Crystal record: Mg3BeSeTe3 (Pmm2)

This crystal was derived from Hg3ZnSeTe3 (Pmm2; itself made from HgTe by substitution) by replacing Zn by Be, then replacing Hg by Mg.

How was it computed?
The geometry is from HSE06 (our DFT code, 420 eV cutoff) under symmetry constraints. Values from r2SCAN (our DFT code) and the machine-learned potential PET-OMAD-S follow a separate relaxation.

Computing times, on virtual CPUs of a shared AMD EPYC server
Method | k-points | One run
HSE06 (our DFT code) | 6×3×4 | 1.7 min on 2 CPUs
r2SCAN (our DFT code) | 6×3×4 | 60 s on 1 CPU
mBJ (VASP) | 6×3×4 | not given
r2SCAN-L (VASP) | 6×3×4 | not given
ωB97X (VASP) | 4×2×3 | not given
PET-OMAD-S | n/a | under 1 s on 1 CPU
One run is the wall time to compute the 8-atom cell from scratch, at fixed geometry with those k-points, plus any analysis of its bands, orbitals and charges, which differs between methods. Semilocal runs correct the energies, forces and stresses of ωB97X (VASP) for a coarse k-mesh, and a single run's time leaves them out.

Spin-orbit coupling is left out of the properties listed below, though the crystal holds Te.

What does the calculation predict?
Property | Method and value
Band gap (eV) | HSE06 gives 2.90, r2SCAN gives 2.62
Formation energy (eV/atom) | HSE06 gives −0.964, r2SCAN gives −0.979, PET-OMAD-S gives −0.777
Volume per atom (Å³) | HSE06 gives 28.81, r2SCAN gives 28.92, PET-OMAD-S gives 28.47
Bulk modulus (GPa) | PET-OMAD-S gives 42
Harmonic-mean electron mass (m_e) | r2SCAN gives 0.272

In HSE06 the gap is nearly direct. ωB97X typically makes a semiconductor's gap 4.2 eV too wide. The hybrid ωB97X in the program VASP disagrees on the band gap, giving 7.17 eV.

What is known of its stability?
At 0 K, HSE06 finds no imaginary vibration at the zone centre.

Where are the atoms?
data_Mg3BeSeTe3
_symmetry_space_group_name_H-M 'Pmm2'
_symmetry_Int_Tables_number 25
_cell_length_a 4.288
_cell_length_b 8.644
_cell_length_c 6.217
_cell_angle_alpha 90
_cell_angle_beta 90
_cell_angle_gamma 90
loop_
_atom_site_label
_atom_site_fract_x
_atom_site_fract_y
_atom_site_fract_z
Be1 0.5 0 0.5127
Se1 0 0.5 0.2355
Te1 0.5 0.2359 0.7308
Te2 0 0 0.2973
Mg1 0 0.2493 0.0115
Mg2 0.5 0.5 0.4701